Relaxed structures: Ir6Pt

The amount of Co in Ir6Pt was varied, by putting it in place of one Pt atom in cells of 49 and 28 atoms. In each cell the atoms and the lattice relaxed.

Co substituting for Pt in Ir6Pt (Immm), 14.3% Co, spin-polarized, relaxed in PBEsol:
{"group": "C2/m", "cell": {"a": 8.996, "b": 18.991, "c": 8.13, "beta": 95.75}, "sites": [["Co", "2a", 0, 0, 0], ["Ir", "4g", 0, 0.1416, 0], ["Ir", "4g", 0, 0.2857, 0], ["Ir", "4g", 0, 0.4267, 0], ["Ir", "8j", 0.0705, 0.0727, 0.2818], ["Ir", "8j", 0.0712, 0.2143, 0.2855], ["Ir", "8j", 0.0714, 0.3565, 0.2856], ["Ir", "8j", 0.1426, 0.1433, 0.572], ["Ir", "8j", 0.1429, 0.2854, 0.5716], ["Ir", "8j", 0.1432, 0.4265, 0.572], ["Ir", "8j", 0.2114, 0.0726, 0.8592], ["Ir", "8j", 0.2142, 0.2143, 0.8571], ["Ir", "8j", 0.2147, 0.3564, 0.8573], ["Pt", "4i", 0.072, 0.5, 0.2855], ["Pt", "4i", 0.1423, 0, 0.5708], ["Pt", "4i", 0.219, 0.5, 0.8595]]}

Co substituting for Pt in Ir6Pt (Immm), 25% Co, spin-polarized, relaxed in PBEsol:
{"group": "P-1", "cell": {"a": 6.632, "b": 6.637, "c": 9.763, "alpha": 89.97, "beta": 76.88, "gamma": 70.47}, "sites": [["Co", "1a", 0, 0, 0], ["Ir", "2i", 0.0361, 0.3209, 0.5716], ["Ir", "2i", 0.0694, 0.6468, 0.1446], ["Ir", "2i", 0.1061, 0.9647, 0.7173], ["Ir", "2i", 0.1424, 0.2856, 0.2865], ["Ir", "2i", 0.1779, 0.6107, 0.855], ["Ir", "2i", 0.2139, 0.9289, 0.4281], ["Ir", "2i", 0.2856, 0.5718, 0.5708], ["Ir", "2i", 0.317, 0.8944, 0.1449], ["Ir", "2i", 0.3573, 0.2139, 0.7135], ["Ir", "2i", 0.3927, 0.5358, 0.2862], ["Ir", "2i", 0.4252, 0.8582, 0.8556], ["Ir", "2i", 0.4647, 0.1781, 0.4284], ["Pt", "1e", 0.5, 0.5, 0], ["Pt", "2i", 0.2458, 0.246, 0]]}
